Relaxed structures: ZnCdSi2P3As

In ZnCdSi2P3As, every Si atom was replaced by Ge, Sn or Pb. Each began in the structure of ZnCdSi2P3As, and the atoms and the lattice relaxed within its symmetry.

ZnCdSi2P3As (P1), relaxed in r2SCAN+rVV10:
8
Lattice="5.9628 -2.7659 -0.0507 5.971 2.7839 -0.0529 -2.5275 -0.0057 4.9738" pbc="T T T"
As 5.888 -1.195 -0.02
Zn 10.07 0.015 0.554
P 2.313 -1.392 1.404
Si 6.517 0.083 1.834
P 4.68 1.275 2.35
Si 2.892 0.076 3.036
P 7.185 -1.256 3.521
Cd -0.659 -0.003 4.315

ZnCdGe2P3As (P1), relaxed in r2SCAN+rVV10:
8
Lattice="6.1153 -2.797 -0.0132 6.1243 2.8167 -0.0162 -2.5608 -0.0068 5.0291" pbc="T T T"
As 6.037 -1.282 0.021
Zn 10.324 0.015 0.628
P 2.411 -1.411 1.377
Ge 6.693 0.084 1.896
P 4.818 1.362 2.412
Ge 2.99 0.076 3.103
P 7.36 -1.267 3.677
Cd -0.642 0 4.372

ZnCdSn2P3As (P1), relaxed in PBEsol:
8
Lattice="6.4602 -2.8839 0.0575 6.4696 2.9036 0.0541 -2.6469 -0.0073 5.1722" pbc="T T T"
As 6.374 -1.495 0.095
Zn 10.904 0.017 0.775
P 2.638 -1.456 1.309
Sn 7.09 0.086 2.027
P 5.12 1.566 2.549
Sn 3.2 0.076 3.257
P 7.746 -1.303 4.031
Cd -0.622 0.008 4.509

ZnCdSn2P3As (P1), relaxed in r2SCAN+rVV10:
8
Lattice="6.4616 -2.8889 0.0529 6.4719 2.9105 0.0494 -2.6515 -0.0079 5.1811" pbc="T T T"
As 6.374 -1.479 0.091
Zn 10.912 0.02 0.765
P 2.634 -1.462 1.322
Sn 7.091 0.086 2.025
P 5.118 1.555 2.545
Sn 3.198 0.076 3.258
P 7.752 -1.304 4.02
Cd -0.63 0.008 4.517

ZnCdPb2P3As (P1), relaxed in PBEsol:
8
Lattice="6.6203 -2.9216 0.0903 6.6303 2.9428 0.0867 -2.6868 -0.0078 5.2441" pbc="T T T"
As 6.529 -1.605 0.133
Zn 11.167 0.016 0.844
P 2.747 -1.475 1.274
Pb 7.274 0.087 2.085
P 5.262 1.672 2.613
Pb 3.302 0.076 3.336
P 7.921 -1.313 4.203
Cd -0.607 0.011 4.577

ZnCdGe2P3As (P1), held on the lattice of ZnCdSi2P3As, relaxed in r2SCAN:
8
Lattice="5.9805 -2.7747 -0.0509 5.9886 2.7924 -0.053 -2.535 -0.0056 4.989" pbc="T T T"
As 5.901 -1.275 -0.016
Zn 10.089 0.013 0.558
P 2.351 -1.398 1.347
Ge 6.533 0.082 1.833
P 4.695 1.351 2.353
Ge 2.904 0.075 3.053
P 7.178 -1.252 3.594
Cd -0.651 -0.001 4.325

ZnCdGe2P3As (P1), held on the lattice of ZnCdSi2P3As, relaxed in PBEsol:
8
Lattice="5.9687 -2.7579 -0.0385 5.9763 2.7746 -0.0407 -2.5198 -0.0055 4.9588" pbc="T T T"
As 5.889 -1.289 -0.004
Zn 10.063 0.01 0.578
P 2.355 -1.386 1.33
Ge 6.523 0.082 1.835
P 4.691 1.358 2.353
Ge 2.906 0.074 3.045
P 7.165 -1.243 3.603
Cd -0.636 0 4.3

ZnCdGe2P3As (P1), held on the lattice of ZnCdSi2P3As, relaxed in r2SCAN+rVV10:
8
Lattice="5.9628 -2.7659 -0.0507 5.971 2.7839 -0.0529 -2.5275 -0.0057 4.9738" pbc="T T T"
As 5.884 -1.273 -0.016
Zn 10.059 0.014 0.555
P 2.346 -1.395 1.342
Ge 6.513 0.082 1.828
P 4.681 1.35 2.345
Ge 2.896 0.075 3.044
P 7.156 -1.248 3.585
Cd -0.649 -0.002 4.313
